Relaxed structures: Ga4GeS8

In Ga4GeS8, one S atom in 24 (next to 2 Ga and 1 Ge) was replaced by As or Br. All runs used one cell of 39 atoms, in which the atoms and the lattice relaxed.

Ga4GeS8 (C2/m), relaxed in PBE:
{"group": "C2/m", "cell": {"a": 17.985, "b": 3.583, "c": 12.872, "beta": 131.06}, "sites": [["Ga", "4i", 0.0253, 0.5, 0.7269], ["Ga", "4i", 0.2246, 0.5, 0.3647], ["Ge", "2a", 0, 0, 0], ["S", "4i", 0.0536, 0.5, 0.9345], ["S", "4i", 0.0963, 0, 0.7225], ["S", "4i", 0.1505, 0.5, 0.4603], ["S", "4i", 0.177, 0, 0.2157]]}

As substituting for S (next to 2 Ga and 1 Ge) in Ga4GeS8 (C2/m), 1 in 24, spin-polarized, relaxed in PBE:
39
Lattice="8.776 -5.4249 -0.2088 -8.776 -5.4249 0.2088 -0.77 -5.4249 -9.6768" pbc="T T T"
Ge 7.938 -10.85 -9.855
S -2.338 -14.417 -9.034
S -2.318 -10.85 -9.02
S -2.338 -7.282 -9.034
S 0.613 -12.598 -7.657
S 0.613 -9.102 -7.657
As 0.752 -5.425 -7.672
Ga 5.32 -9.031 -7.175
S 4.032 -10.85 -7.078
Ga -3.481 -10.85 -6.96
Ga -3.456 -7.244 -6.966
S 3.995 -7.231 -7.021
S -4.781 -9.044 -6.812
Ga 0.235 -10.85 -6.194
Ga 0.373 -7.343 -6.131
Ga -8.403 -8.932 -5.923
S 6.976 -9.037 -5.425
S -1.859 -10.85 -5.168
S -1.8 -7.238 -5.216
S 1.083 -9.058 -4.494
S 1.087 -5.425 -4.438
S -7.693 -7.217 -4.286
Ga 7.722 -7.245 -3.723
Ga -1.054 -9.03 -3.514
Ga -1.039 -5.425 -3.529
S 4.03 -7.221 -2.797
Ga 2.719 -9.012 -2.677
Ga 2.709 -5.425 -2.703
S -4.746 -9.054 -2.588
S -4.796 -5.425 -2.564
Ga -6.057 -7.263 -2.468
S -1.386 -10.85 -2.055
S -1.425 -7.227 -2.072
S -1.425 -3.623 -2.072
S 1.47 -9.016 -0.687
S 1.463 -5.425 -0.692
S 1.47 -1.834 -0.687
Ge -0.031 -7.224 -0.011
Ge -0.031 -3.626 -0.011
